Relaxed structures: VTi5ZrN7

In VTi5ZrN7, every Ti atom was replaced by Mo or Ru. Each began in the structure of VTi5ZrN7, and the atoms and the lattice relaxed within its symmetry.

VTi5ZrN7 (R3m), relaxed in r2SCAN (our DFT code):
{"group": "R3m", "cell": {"a": 3.02, "c": 51.662}, "sites": [["N", "3a", 0, 0, 0.0704], ["N", "3a", 0, 0, 0.2185], ["N", "3a", 0, 0, 0.3567], ["N", "3a", 0, 0, 0.4976], ["N", "3a", 0, 0, 0.643], ["N", "3a", 0, 0, 0.784], ["N", "3a", 0, 0, 0.9299], ["Ti", "3a", 0, 0, 0.0001], ["Ti", "3a", 0, 0, 0.141], ["Ti", "3a", 0, 0, 0.2858], ["Ti", "3a", 0, 0, 0.4273], ["Ti", "3a", 0, 0, 0.7135], ["V", "3a", 0, 0, 0.5738], ["Zr", "3a", 0, 0, 0.8582]]}

VMo5ZrN7 (R3m), spin-polarized, unstable to distortion according to a learned potential, relaxed in PBEsol (our DFT code):
{"group": "R3m", "cell": {"a": 3.128, "c": 49.845}, "sites": [["Mo", "3a", 0, 0, 0.0015], ["Mo", "3a", 0, 0, 0.1441], ["Mo", "3a", 0, 0, 0.2845], ["Mo", "3a", 0, 0, 0.4261], ["Mo", "3a", 0, 0, 0.717], ["N", "3a", 0, 0, 0.0681], ["N", "3a", 0, 0, 0.2172], ["N", "3a", 0, 0, 0.3566], ["N", "3a", 0, 0, 0.4988], ["N", "3a", 0, 0, 0.6415], ["N", "3a", 0, 0, 0.7814], ["N", "3a", 0, 0, 0.9272], ["V", "3a", 0, 0, 0.5776], ["Zr", "3a", 0, 0, 0.8583]]}

VRu5ZrN7 (R3m), spin-polarized, unstable to distortion according to a learned potential, relaxed in r2SCAN (VASP) (doubtful):
{"group": "R3m", "cell": {"a": 3.156, "c": 50.083}, "sites": [["N", "3a", 0, 0, 0.0667], ["N", "3a", 0, 0, 0.2162], ["N", "3a", 0, 0, 0.3524], ["N", "3a", 0, 0, 0.4979], ["N", "3a", 0, 0, 0.6386], ["N", "3a", 0, 0, 0.7821], ["N", "3a", 0, 0, 0.9261], ["Ru", "3a", 0, 0, 0.003], ["Ru", "3a", 0, 0, 0.1476], ["Ru", "3a", 0, 0, 0.286], ["Ru", "3a", 0, 0, 0.4305], ["Ru", "3a", 0, 0, 0.7162], ["V", "3a", 0, 0, 0.5787], ["Zr", "3a", 0, 0, 0.8582]]}

VRu5ZrN7 (R3m), spin-polarized, unstable to distortion according to a learned potential, relaxed in PBEsol (our DFT code):
{"group": "R3m", "cell": {"a": 3.173, "c": 47.032}, "sites": [["N", "3a", 0, 0, 0.0726], ["N", "3a", 0, 0, 0.2177], ["N", "3a", 0, 0, 0.3594], ["N", "3a", 0, 0, 0.5044], ["N", "3a", 0, 0, 0.6439], ["N", "3a", 0, 0, 0.783], ["N", "3a", 0, 0, 0.928], ["Ru", "3a", 0, 0, 0.2856], ["Ru", "3a", 0, 0, 0.5756], ["Ru", "3a", 0, 0, 0.7133], ["Ru", "3a", 0, 0, 0.8557], ["Ru", "3a", 0, 0, 0.9961], ["V", "3a", 0, 0, 0.4209], ["Zr", "3a", 0, 0, 0.1437]]}

VRu5ZrN7 (R3m), held on the lattice of VTi5ZrN7, spin-polarized, relaxed in r2SCAN (our DFT code):
{"group": "R3m", "cell": {"a": 3.02, "c": 51.665}, "sites": [["N", "3a", 0, 0, 0.0752], ["N", "3a", 0, 0, 0.2157], ["N", "3a", 0, 0, 0.3623], ["N", "3a", 0, 0, 0.5015], ["N", "3a", 0, 0, 0.6477], ["N", "3a", 0, 0, 0.7834], ["N", "3a", 0, 0, 0.9321], ["Ru", "3a", 0, 0, 0.2841], ["Ru", "3a", 0, 0, 0.5686], ["Ru", "3a", 0, 0, 0.7153], ["Ru", "3a", 0, 0, 0.8515], ["Ru", "3a", 0, 0, 0.9983], ["V", "3a", 0, 0, 0.4228], ["Zr", "3a", 0, 0, 0.1414]]}

VRu5ZrN7 (R3m), held on the lattice of VTi5ZrN7, spin-polarized, relaxed in PBEsol (our DFT code):
{"group": "R3m", "cell": {"a": 2.998, "c": 51.331}, "sites": [["N", "3a", 0, 0, 0.067], ["N", "3a", 0, 0, 0.218], ["N", "3a", 0, 0, 0.3523], ["N", "3a", 0, 0, 0.4985], ["N", "3a", 0, 0, 0.6372], ["N", "3a", 0, 0, 0.7841], ["N", "3a", 0, 0, 0.9256], ["Ru", "3a", 0, 0, 0.0011], ["Ru", "3a", 0, 0, 0.1486], ["Ru", "3a", 0, 0, 0.2845], ["Ru", "3a", 0, 0, 0.4311], ["Ru", "3a", 0, 0, 0.7158], ["V", "3a", 0, 0, 0.5771], ["Zr", "3a", 0, 0, 0.8592]]}
